Relaxed structures: RuRh

Films of RuRh with (001) faces were cut to different thicknesses. Each has the bulk's composition, and bare surfaces. Indices refer to the conventional cell of the ordered crystal (C2/m). On the hexagonal axes of the simpler crystal in which Ru and Rh aren't told apart, (001) is of the type {10-11}. The in-plane lattice was held at the bulk's, and all atoms relaxed.

RuRh (C2/m), relaxed in r2SCAN (VASP):
{"group": "C2/m", "cell": {"a": 9.766, "b": 2.702, "c": 4.697, "beta": 118.19}, "sites": [["Rh", "4i", 0.1227, 0, 0.7918], ["Ru", "4i", 0.1271, 0.5, 0.2929]]}

RuRh (C2/m), relaxed in PBEsol (Quantum ESPRESSO):
{"group": "C2/m", "cell": {"a": 9.713, "b": 2.686, "c": 4.667, "beta": 118.16}, "sites": [["Rh", "4i", 0.1228, 0, 0.7917], ["Ru", "4i", 0.127, 0.5, 0.2929]]}

The (001) surface of RuRh (C2/m), 4.1 Å film, relaxed in r2SCAN (VASP):
4
Lattice="2.7025 0 0 -1.3512 4.8825 0 0 0 15.3992" pbc="T T F"
Rh 1.351 3.221 6.57
Ru 1.351 0.592 6.872
Ru 0 2.074 8.527
Rh 1.351 4.328 8.829

The (001) surface of RuRh (C2/m), 4.1 Å film, relaxed in PBEsol (Quantum ESPRESSO):
4
Lattice="2.6864 0 0 -1.3432 4.8562 0 0 0 15.3992" pbc="T T F"
Rh 1.343 3.194 6.574
Ru 1.343 0.583 6.881
Ru 0 2.069 8.518
Rh 1.343 4.314 8.826

The (001) surface of RuRh (C2/m), 8.2 Å film, relaxed in r2SCAN (VASP):
8
Lattice="2.7025 0 0 -1.3512 4.8825 0 0 0 19.512" pbc="T T F"
Rh 1.351 3.244 6.544
Ru 1.351 0.613 6.862
Ru 0 2.073 8.52
Rh 1.351 4.326 8.891
Rh 1.351 1.008 10.621
Ru 0 3.26 10.991
Ru 1.351 4.72 12.65
Rh 1.351 2.089 12.968

The (001) surface of RuRh (C2/m), 8.2 Å film, relaxed in PBEsol (Quantum ESPRESSO):
8
Lattice="2.6864 0 0 -1.3432 4.8562 0 0 0 19.512" pbc="T T F"
Rh 1.343 3.215 6.562
Ru 1.343 0.6 6.879
Ru 0 2.063 8.528
Rh 1.343 4.305 8.899
Rh 1.343 0.999 10.613
Ru 0 3.242 10.984
Ru 1.343 4.705 12.633
Rh 1.343 2.09 12.95

The (001) surface of RuRh (C2/m), 12.3 Å film, relaxed in r2SCAN (VASP):
12
Lattice="2.7025 0 0 -1.3512 4.8825 0 0 0 23.6248" pbc="T T F"
Rh 1.351 3.217 6.53
Ru 1.351 0.599 6.835
Ru 0 2.076 8.506
Rh 1.351 4.326 8.874
Rh 1.351 1.022 10.591
Ru 0 3.273 10.955
Ru 1.351 4.727 12.67
Rh 1.351 2.096 13.033
Rh 0 3.674 14.751
Ru 0 1.041 15.119
Ru 1.351 2.518 16.79
Rh 0 4.783 17.095

The (001) surface of RuRh (C2/m), 12.3 Å film, relaxed in PBEsol (Quantum ESPRESSO):
12
Lattice="2.6864 0 0 -1.3432 4.8562 0 0 0 23.6248" pbc="T T F"
Rh 1.343 3.19 6.565
Ru 1.343 0.585 6.869
Ru 0 2.063 8.528
Rh 1.343 4.303 8.895
Rh 1.343 1.011 10.601
Ru 0 3.25 10.961
Ru 1.343 4.707 12.664
Rh 1.343 2.089 13.024
Rh 0 3.654 14.73
Ru 0 1.038 15.097
Ru 1.343 2.515 16.756
Rh 0 4.767 17.06

The (001) surface of RuRh (C2/m), 16.5 Å film, relaxed in r2SCAN (VASP):
16
Lattice="2.7025 0 0 -1.3512 4.8825 0 0 0 27.7376" pbc="T T F"
Rh 1.351 3.221 6.521
Ru 1.351 0.603 6.83
Ru 0 2.085 8.499
Rh 1.351 4.331 8.861
Rh 1.351 1.019 10.581
Ru 0 3.275 10.944
Ru 1.351 4.741 12.656
Rh 1.351 2.106 13.012
Rh 0 3.678 14.726
Ru 0 1.043 15.081
Ru 1.351 2.509 16.793
Rh 0 4.765 17.157
Rh 0 1.453 18.877
Ru 1.351 3.699 19.239
Ru 1.351 0.299 20.908
Rh 0 2.563 21.217

The (001) surface of RuRh (C2/m), 16.5 Å film, relaxed in PBEsol (Quantum ESPRESSO):
16
Lattice="2.6864 0 0 -1.3432 4.8562 0 0 0 27.7376" pbc="T T F"
Rh 1.343 3.193 6.563
Ru 1.343 0.588 6.871
Ru 0 2.069 8.529
Rh 1.343 4.306 8.892
Rh 1.343 1.007 10.601
Ru 0 3.251 10.96
Ru 1.343 4.715 12.663
Rh 1.343 2.096 13.016
Rh 0 3.657 14.721
Ru 0 1.037 15.075
Ru 1.343 2.502 16.777
Rh 0 4.745 17.136
Rh 0 1.447 18.846
Ru 1.343 3.684 19.208
Ru 1.343 0.309 20.866
Rh 0 2.56 21.174
